Relaxed structures: Sr2CuO3

A uniaxial stress strained Sr2CuO3 along [010]. Positive strain is tensile. The atoms and the rest of the lattice relaxed, so that the only stress is the imposed one.

Sr2CuO3 (Immm), -1.5% uniaxial strain along [010], relaxed in r2SCAN (VASP):
{"group": "Immm", "cell": {"a": 3.526, "b": 3.873, "c": 12.698}, "sites": [["Cu", "2d", 0, 0.5, 0], ["O", "2a", 0, 0, 0], ["O", "4j", 0, 0.5, 0.1546], ["Sr", "4j", 0, 0.5, 0.3531]]}

Sr2CuO3 (Immm), -1.5% uniaxial strain along [010], relaxed in PBE (Quantum ESPRESSO) (doubtful):
{"group": "Immm", "cell": {"a": 3.551, "b": 3.916, "c": 12.75}, "sites": [["Cu", "2d", 0, 0.5, 0], ["O", "2a", 0, 0, 0], ["O", "4j", 0, 0.5, 0.1552], ["Sr", "4j", 0, 0.5, 0.3532]]}

Sr2CuO3 (Immm), -1.5% uniaxial strain along [010], relaxed in PBEsol (SIESTA):
{"group": "Immm", "cell": {"a": 3.49, "b": 3.846, "c": 12.617}, "sites": [["Cu", "2d", 0, 0.5, 0], ["O", "2a", 0, 0, 0], ["O", "4j", 0, 0.5, 0.1554], ["Sr", "4j", 0, 0.5, 0.3528]]}

Sr2CuO3 (Immm), -0.75% uniaxial strain along [010], relaxed in r2SCAN (VASP):
{"group": "Immm", "cell": {"a": 3.52, "b": 3.903, "c": 12.665}, "sites": [["Cu", "2d", 0, 0.5, 0], ["O", "2a", 0, 0, 0], ["O", "4j", 0, 0.5, 0.1544], ["Sr", "4j", 0, 0.5, 0.3532]]}

Sr2CuO3 (Immm), -0.75% uniaxial strain along [010], relaxed in PBE (Quantum ESPRESSO) (doubtful):
{"group": "Immm", "cell": {"a": 3.547, "b": 3.945, "c": 12.712}, "sites": [["Cu", "2d", 0, 0.5, 0], ["O", "2a", 0, 0, 0], ["O", "4j", 0, 0.5, 0.155], ["Sr", "4j", 0, 0.5, 0.3532]]}

Sr2CuO3 (Immm), -0.75% uniaxial strain along [010], relaxed in PBEsol (SIESTA):
{"group": "Immm", "cell": {"a": 3.485, "b": 3.875, "c": 12.585}, "sites": [["Cu", "2d", 0, 0.5, 0], ["O", "2a", 0, 0, 0], ["O", "4j", 0, 0.5, 0.1552], ["Sr", "4j", 0, 0.5, 0.3528]]}

Sr2CuO3 (Immm), +0.75% uniaxial strain along [010], relaxed in r2SCAN (VASP):
{"group": "Immm", "cell": {"a": 3.51, "b": 3.962, "c": 12.602}, "sites": [["Cu", "2d", 0, 0.5, 0], ["O", "2a", 0, 0, 0], ["O", "4j", 0, 0.5, 0.1541], ["Sr", "4j", 0, 0.5, 0.3532]]}

Sr2CuO3 (Immm), +0.75% uniaxial strain along [010], relaxed in PBE (Quantum ESPRESSO) (doubtful):
{"group": "Immm", "cell": {"a": 3.537, "b": 4.005, "c": 12.637}, "sites": [["Cu", "2d", 0, 0.5, 0], ["O", "2a", 0, 0, 0], ["O", "4j", 0, 0.5, 0.1548], ["Sr", "4j", 0, 0.5, 0.3533]]}

Sr2CuO3 (Immm), +0.75% uniaxial strain along [010], relaxed in PBEsol (SIESTA):
{"group": "Immm", "cell": {"a": 3.474, "b": 3.934, "c": 12.525}, "sites": [["Cu", "2d", 0, 0.5, 0], ["O", "2a", 0, 0, 0], ["O", "4j", 0, 0.5, 0.1549], ["Sr", "4j", 0, 0.5, 0.3529]]}

Sr2CuO3 (Immm), +1.5% uniaxial strain along [010], relaxed in r2SCAN (VASP):
{"group": "Immm", "cell": {"a": 3.506, "b": 3.991, "c": 12.571}, "sites": [["Cu", "2d", 0, 0.5, 0], ["O", "2a", 0, 0, 0], ["O", "4j", 0, 0.5, 0.1539], ["Sr", "4j", 0, 0.5, 0.3532]]}

Sr2CuO3 (Immm), +1.5% uniaxial strain along [010], relaxed in PBE (Quantum ESPRESSO) (doubtful):
{"group": "Immm", "cell": {"a": 3.534, "b": 4.035, "c": 12.604}, "sites": [["Cu", "2d", 0, 0.5, 0], ["O", "2a", 0, 0, 0], ["O", "4j", 0, 0.5, 0.1546], ["Sr", "4j", 0, 0.5, 0.3533]]}

Sr2CuO3 (Immm), +1.5% uniaxial strain along [010], relaxed in PBEsol (SIESTA):
{"group": "Immm", "cell": {"a": 3.469, "b": 3.963, "c": 12.494}, "sites": [["Cu", "2d", 0, 0.5, 0], ["O", "2a", 0, 0, 0], ["O", "4j", 0, 0.5, 0.1547], ["Sr", "4j", 0, 0.5, 0.3529]]}

Sr2CuO3 (Immm), +1.5% uniaxial strain along [010], other dimensions held, relaxed in r2SCAN (VASP):
{"group": "Immm", "cell": {"a": 3.515, "b": 3.991, "c": 12.632}, "sites": [["Cu", "2d", 0, 0.5, 0], ["O", "2a", 0, 0, 0], ["O", "4j", 0, 0.5, 0.1537], ["Sr", "4j", 0, 0.5, 0.3533]]}

Sr2CuO3 (Immm), +1.5% uniaxial strain along [010], other dimensions held, relaxed in PBE (Quantum ESPRESSO) (doubtful):
{"group": "Immm", "cell": {"a": 3.542, "b": 4.035, "c": 12.675}, "sites": [["Cu", "2d", 0, 0.5, 0], ["O", "2a", 0, 0, 0], ["O", "4j", 0, 0.5, 0.1544], ["Sr", "4j", 0, 0.5, 0.3534]]}

Sr2CuO3 (Immm), +1.5% uniaxial strain along [010], other dimensions held, relaxed in PBEsol (SIESTA):
{"group": "Immm", "cell": {"a": 3.479, "b": 3.963, "c": 12.555}, "sites": [["Cu", "2d", 0, 0.5, 0], ["O", "2a", 0, 0, 0], ["O", "4j", 0, 0.5, 0.1546], ["Sr", "4j", 0, 0.5, 0.353]]}
